Crystal record: YZrSn4 (F-43m)

This crystal was built from YScAl4 (F-43m) by replacing Sc by Zr, then replacing Al by Sn.

We optimised the atoms and lattice with plane-wave r2SCAN in our DFT code, keeping the symmetry. For comparison we relaxed it with the hybrid HSE06 (our DFT code), PBEsol (our DFT code) and the machine-learned potential PET-MAD-S 1.6.

Computing times, on virtual CPUs of a shared AMD EPYC server
Method | k-points | One run
r2SCAN (our DFT code) | 9×9×9 | 50 s on 1 CPU
r2SCAN (VASP) | 9×9×9 | not given
PBEsol (our DFT code) | 9×9×9 | 33 s on 1 CPU
rSCAN (VASP) | 9×9×9 | not given
HSE06 (our DFT code) | 7×7×7 | 73 s on 6 CPUs
PET-MAD-S 1.6 | n/a | under 1 s on 1 CPU
One run is the wall time to compute the 6-atom cell from scratch, at fixed geometry with those k-points, plus any analysis of its bands, orbitals and charges, which differs between methods.

A machine-learned potential finds that this structure, once disturbed, distorts and gains at least 335 meV per atom. HSE06 tends to make a metal's bands too wide and its moments too large, so a GGA is often nearer to measurement. The density of states is a broadened average over interpolated bands, and can be 20% or more from the value at the Fermi level itself.

The crystal is cubic (F-43m). Its primitive cell in extended XYZ format, in Å:
6
Lattice="0 4.2623 4.2623 4.2623 0 4.2623 4.2623 4.2623 0" pbc="T T T"
Sn 5.326 3.199 5.326
Sn 5.326 5.326 3.199
Sn 3.199 3.199 3.199
Sn 3.199 5.326 5.326
Zr 6.393 6.393 6.393
Y 0 0 0

Property | r2SCAN | HSE06 | PBEsol | PET-MAD-S 1.6
Formation energy (eV/atom) | 0.061 | 0.055 | −0.048 | 0.016
Volume per atom (Å³) | 25.81 | 25.80 | 25.18 | 24.96
Density of states at E_F (states/eV per atom) | 1.02 | 0.91 | 1.07 | n/a
Highest phonon at Γ (cm⁻¹) | 204 | 203 | 216 | 216

It has no band gap in r2SCAN. It has none in HSE06 either. SOGGA11 in the program VASP disagrees on the formation energy, giving −0.172 eV/atom.

At 0 K, r2SCAN finds it unstable, with imaginary vibration at the zone centre (down to 65i cm⁻¹). In r2SCAN it is unstable against its elements.